Relaxed structures: HfPtS2Se2

A uniaxial stress strained HfPtS2Se2 along [1-100]. Positive strain is tensile. Indices refer to the conventional cell of the ordered crystal (P3m1). The atoms and the rest of the lattice relaxed, so that the only stress is the imposed one.

HfPtS2Se2 (P3m1), relaxed in r2SCAN+D3(BJ) (VASP):
{"group": "P3m1", "cell": {"a": 3.647, "c": 23.23}, "sites": [["Hf", "1b", "1/3", "2/3", 0.0699], ["Hf", "1b", "1/3", "2/3", 0.5592], ["Pt", "1c", "2/3", "1/3", 0.309], ["Pt", "1c", "2/3", "1/3", 0.8089], ["S", "1a", 0, 0, 0.2574], ["S", "1a", 0, 0, 0.4986], ["S", "1a", 0, 0, 0.7573], ["S", "1c", "2/3", "1/3", 0.1297], ["Se", "1a", 0, 0, 0], ["Se", "1b", "1/3", "2/3", 0.3659], ["Se", "1b", "1/3", "2/3", 0.8658], ["Se", "1c", "2/3", "1/3", 0.6284]]}

HfPtS2Se2 (P3m1), -1% uniaxial strain along [1-100], relaxed in r2SCAN+D3(BJ) (VASP):
{"group": "Cm", "cell": {"a": 6.254, "b": 3.656, "c": 23.3, "beta": 90.09}, "sites": [["Hf", "2a", 0.332, 0, 0.0699], ["Hf", "2a", 0.3325, 0, 0.5593], ["Pt", "2a", 0.1679, 0.5, 0.3089], ["Pt", "2a", 0.1679, 0.5, 0.8089], ["S", "2a", 0.0021, 0, 0.2572], ["S", "2a", 0.0021, 0, 0.7571], ["S", "2a", 0.1669, 0.5, 0.1298], ["S", "2a", 0.4975, 0.5, 0.4986], ["Se", "2a", 0.1669, 0.5, 0.6286], ["Se", "2a", 0.3334, 0, 0.3659], ["Se", "2a", 0.3334, 0, 0.8659], ["Se", "2a", 0.4976, 0.5, 0]]}

HfPtS2Se2 (P3m1), -1% uniaxial strain along [1-100], relaxed in PBE+D3(BJ) (VASP):
{"group": "Cm", "cell": {"a": 6.25, "b": 3.653, "c": 22.68, "beta": 90.11}, "sites": [["Hf", "2a", 0.3318, 0, 0.0695], ["Hf", "2a", 0.3322, 0, 0.5591], ["Pt", "2a", 0.1679, 0.5, 0.3091], ["Pt", "2a", 0.1682, 0.5, 0.809], ["S", "2a", 0.0021, 0, 0.2559], ["S", "2a", 0.0023, 0, 0.7558], ["S", "2a", 0.167, 0.5, 0.1313], ["S", "2a", 0.497, 0.5, 0.4963], ["Se", "2a", 0.1667, 0.5, 0.6312], ["Se", "2a", 0.3335, 0, 0.3681], ["Se", "2a", 0.3337, 0, 0.8681], ["Se", "2a", 0.4974, 0.5, 0.9966]]}

HfPtS2Se2 (P3m1), +1% uniaxial strain along [1-100], relaxed in r2SCAN+D3(BJ) (VASP):
{"group": "Cm", "cell": {"a": 6.38, "b": 3.639, "c": 23.159, "beta": 90.09}, "sites": [["Hf", "2a", 0.1645, 0.5, 0.5591], ["Hf", "2a", 0.1646, 0.5, 0.0698], ["Pt", "2a", 0.3355, 0, 0.3091], ["Pt", "2a", 0.3355, 0, 0.809], ["S", "2a", 0.0029, 0, 0.2576], ["S", "2a", 0.0029, 0, 0.7575], ["S", "2a", 0.3328, 0, 0.1295], ["S", "2a", 0.4964, 0.5, 0.4986], ["Se", "2a", 0.1678, 0.5, 0.3658], ["Se", "2a", 0.1678, 0.5, 0.8657], ["Se", "2a", 0.3323, 0, 0.6283], ["Se", "2a", 0.4969, 0.5, 0]]}

HfPtS2Se2 (P3m1), +1% uniaxial strain along [1-100], relaxed in PBE+D3(BJ) (VASP):
{"group": "Cm", "cell": {"a": 6.376, "b": 3.636, "c": 22.539, "beta": 90.1}, "sites": [["Hf", "2a", 0.1652, 0.5, 0.0694], ["Hf", "2a", 0.1656, 0.5, 0.5588], ["Pt", "2a", 0.3346, 0, 0.3094], ["Pt", "2a", 0.3348, 0, 0.8092], ["S", "2a", 0.002, 0, 0.2565], ["S", "2a", 0.0022, 0, 0.7563], ["S", "2a", 0.3336, 0, 0.131], ["S", "2a", 0.4972, 0.5, 0.4962], ["Se", "2a", 0.1669, 0.5, 0.3679], ["Se", "2a", 0.1671, 0.5, 0.8678], ["Se", "2a", 0.3333, 0, 0.6308], ["Se", "2a", 0.4976, 0.5, 0.9966]]}

HfPtS2Se2 (P3m1), +2% uniaxial strain along [1-100], relaxed in r2SCAN+D3(BJ) (VASP):
{"group": "Cm", "cell": {"a": 6.443, "b": 3.631, "c": 23.083, "beta": 90.16}, "sites": [["Hf", "2a", 0.1631, 0.5, 0.0698], ["Hf", "2a", 0.1633, 0.5, 0.559], ["Pt", "2a", 0.337, 0, 0.8091], ["Pt", "2a", 0.337, 0, 0.3092], ["S", "2a", 0.005, 0, 0.7577], ["S", "2a", 0.0051, 0, 0.2579], ["S", "2a", 0.3325, 0, 0.1294], ["S", "2a", 0.494, 0.5, 0.4986], ["Se", "2a", 0.1682, 0.5, 0.8656], ["Se", "2a", 0.1683, 0.5, 0.3657], ["Se", "2a", 0.332, 0, 0.6282], ["Se", "2a", 0.4945, 0.5, 0.9999]]}

HfPtS2Se2 (P3m1), +2% uniaxial strain along [1-100], relaxed in PBE+D3(BJ) (VASP):
{"group": "Cm", "cell": {"a": 6.439, "b": 3.629, "c": 22.463, "beta": 90.19}, "sites": [["Hf", "2a", 0.1632, 0.5, 0.0694], ["Hf", "2a", 0.1638, 0.5, 0.5586], ["Pt", "2a", 0.3365, 0, 0.3095], ["Pt", "2a", 0.3369, 0, 0.8093], ["S", "2a", 0.0046, 0, 0.2568], ["S", "2a", 0.0049, 0, 0.7565], ["S", "2a", 0.3331, 0, 0.1309], ["S", "2a", 0.494, 0.5, 0.4961], ["Se", "2a", 0.1678, 0.5, 0.3679], ["Se", "2a", 0.1682, 0.5, 0.8677], ["Se", "2a", 0.3326, 0, 0.6306], ["Se", "2a", 0.4946, 0.5, 0.9966]]}

HfPtS2Se2 (P3m1), +2% uniaxial strain along [1-100], other dimensions held, relaxed in r2SCAN+D3(BJ) (VASP):
{"group": "Cm", "cell": {"a": 6.443, "b": 3.647, "c": 23.23, "beta": 90.0}, "sites": [["Hf", "2a", 0.1632, 0.5, 0.9302], ["Hf", "2a", 0.1639, 0.5, 0.4409], ["Pt", "2a", 0.3366, 0, 0.6908], ["Pt", "2a", 0.3366, 0, 0.191], ["S", "2a", 0.0048, 0, 0.7417], ["S", "2a", 0.0048, 0, 0.2419], ["S", "2a", 0.3318, 0, 0.8712], ["S", "2a", 0.4954, 0.5, 0.5007], ["Se", "2a", 0.1678, 0.5, 0.6348], ["Se", "2a", 0.1679, 0.5, 0.135], ["Se", "2a", 0.3315, 0, 0.3722], ["Se", "2a", 0.4957, 0.5, 0.9996]]}

HfPtS2Se2 (P3m1), +2% uniaxial strain along [1-100], other dimensions held, relaxed in PBE+D3(BJ) (VASP):
{"group": "Cm", "cell": {"a": 6.439, "b": 3.645, "c": 22.611, "beta": 90.0}, "sites": [["Hf", "2a", 0.1639, 0.5, 0.9307], ["Hf", "2a", 0.1647, 0.5, 0.4412], ["Pt", "2a", 0.3358, 0, 0.6905], ["Pt", "2a", 0.336, 0, 0.1907], ["S", "2a", 0.004, 0, 0.7428], ["S", "2a", 0.0043, 0, 0.2431], ["S", "2a", 0.3326, 0, 0.8697], ["S", "2a", 0.496, 0.5, 0.5032], ["Se", "2a", 0.1669, 0.5, 0.6326], ["Se", "2a", 0.1672, 0.5, 0.1328], ["Se", "2a", 0.3323, 0, 0.3698], ["Se", "2a", 0.4963, 0.5, 0.0029]]}
